Relaxed structures: CsAu3S2

One point defect at a time was put into CsAu3S2: Au-on-S antisite; Cs vacancy; O interstitial. The perfect cell has 36 atoms. Its lattice was held, and the atoms relaxed.

A neutral Au-on-S antisite in CsAu3S2 (P-3m1), 36-atom cell, relaxed in r2SCAN:
{"group": "P31m", "cell": {"a": 10.933, "c": 10.447}, "sites": [["Au", "1a", 0, 0, 0.02], ["Au", "3c", 0, 0.1424, 0.2469], ["Au", "3c", 0, 0.1627, 0.7861], ["Au", "6d", 0.1653, 0.5031, 0.7538], ["Au", "6d", 0.1677, 0.492, 0.24], ["Cs", "3c", 0, 0.6608, 0.0051], ["Cs", "3c", 0, 0.6733, 0.504], ["S", "1a", 0, 0, 0.6374], ["S", "2b", "1/3", "2/3", 0.1075], ["S", "2b", "1/3", "2/3", 0.6132], ["S", "3c", 0, 0.3205, 0.3717], ["S", "3c", 0, 0.3456, 0.8988]]}

A neutral Au-on-S antisite in CsAu3S2 (P-3m1), 36-atom cell, relaxed in PBEsol:
{"group": "P31m", "cell": {"a": 10.588, "c": 10.619}, "sites": [["Au", "1a", 0, 0, 0.0171], ["Au", "3c", 0, 0.1468, 0.2369], ["Au", "3c", 0, 0.1634, 0.7911], ["Au", "6d", 0.165, 0.5039, 0.7561], ["Au", "6d", 0.168, 0.4912, 0.2375], ["Cs", "3c", 0, 0.662, 0.0062], ["Cs", "3c", 0, 0.6753, 0.5055], ["S", "1a", 0, 0, 0.6399], ["S", "2b", "1/3", "2/3", 0.1015], ["S", "2b", "1/3", "2/3", 0.6119], ["S", "3c", 0, 0.3202, 0.3733], ["S", "3c", 0, 0.349, 0.9053]]}

A neutral Cs vacancy in CsAu3S2 (P-3m1), 36-atom cell, relaxed in r2SCAN:
{"group": "P-31m", "cell": {"a": 10.933, "c": 10.447}, "sites": [["Au", "6k", 0, 0.4946, 0.7501], ["Au", "12l", 0.1644, 0.3338, 0.2507], ["Cs", "1b", 0, 0, 0.5], ["Cs", "2c", "1/3", "2/3", 0], ["Cs", "2d", "1/3", "2/3", 0.5], ["S", "6k", 0, 0.3281, 0.6105], ["S", "6k", 0, 0.3385, 0.1125]]}

A neutral Cs vacancy in CsAu3S2 (P-3m1), 36-atom cell, relaxed in PBEsol:
{"group": "P-31m", "cell": {"a": 10.588, "c": 10.619}, "sites": [["Au", "6k", 0, 0.4978, 0.7496], ["Au", "12l", 0.1661, 0.3337, 0.2511], ["Cs", "1b", 0, 0, 0.5], ["Cs", "2c", "1/3", "2/3", 0], ["Cs", "2d", "1/3", "2/3", 0.5], ["S", "6k", 0, 0.3314, 0.6065], ["S", "6k", 0, 0.3349, 0.1098]]}

A neutral O interstitial in CsAu3S2 (P-3m1), 36-atom cell, relaxed in r2SCAN:
37
Lattice="0 10.9329 0 -9.4682 -5.4665 0 0 0 10.4472" pbc="T T T"
Cs -2.983 5.407 0.138
S -3.132 -1.733 1.108
S -6.343 3.64 1.108
S -0.048 3.712 1.39
Au -3.205 0.053 2.6
Au -4.805 2.728 2.602
Au -7.926 2.809 2.6
Au -6.269 5.463 2.565
Au -4.674 8.225 2.565
Au -1.574 8.324 2.602
Au -7.877 -2.701 2.737
Au -1.656 2.784 2.766
Au -0.048 5.57 2.766
S -6.209 7.269 4.027
S -3.282 1.825 4.119
S -0.03 7.457 4.119
Cs -0.061 0.031 5.141
Cs -6.334 0.098 5.141
Cs -3.169 5.514 5.234
S -9.298 -1.88 6.368
S -3.227 -1.69 6.374
S -6.427 3.701 6.374
Au -7.448 -2.948 7.21
Au -9.408 -0.055 7.8
Au -3.197 0.143 7.8
Au -7.999 2.758 7.8
Au -1.465 2.769 7.8
Au -4.782 2.881 7.807
Au -1.695 8.228 7.807
Au -4.779 -2.615 7.881
Au -6.402 5.507 7.881
S -3.15 1.994 9.203
S -0.111 7.258 9.203
S -5.912 7.098 9.5
O -7.066 -3.168 10.268
Cs -9.349 -5.208 10.416
Cs -6.442 -0.172 10.416

A neutral O interstitial in CsAu3S2 (P-3m1), 36-atom cell, relaxed in PBEsol:
37
Lattice="0 10.588 0 -9.1695 -5.294 0 0 0 10.6187" pbc="T T T"
Cs -2.885 5.235 0.16
S -3.049 -1.695 1.127
S -6.135 3.547 1.127
S -0.037 3.59 1.34
Au -4.548 -2.623 2.649
Au -6.082 5.309 2.649
Au -3.102 0.046 2.663
Au -7.669 2.723 2.663
Au -4.639 2.655 2.665
Au -1.528 8.043 2.665
Au -7.632 -2.613 2.771
Au -1.589 2.696 2.793
Au -0.039 5.381 2.793
S -3.158 1.772 4.225
S -6.041 7.057 4.176
S -0.023 7.202 4.225
Cs -0.058 0.038 5.219
Cs -6.14 0.09 5.219
Cs -3.055 5.332 5.319
S -3.098 -1.636 6.418
S -6.211 3.56 6.418
S -9.07 -1.783 6.462
Au -7.219 -2.851 7.266
Au -9.145 -0.015 7.946
Au -3.099 0.126 7.923
Au -7.738 2.68 7.923
Au -1.469 2.692 7.946
Au -4.644 2.759 7.939
Au -1.621 7.995 7.939
Au -4.598 -2.548 7.978
Au -6.171 5.315 7.978
S -3.08 1.9 9.415
S -0.095 7.07 9.415
S -5.692 6.855 9.638
O -6.86 -3.059 10.385
Cs -9.054 -5.075 10.569
Cs -6.211 -0.151 10.569
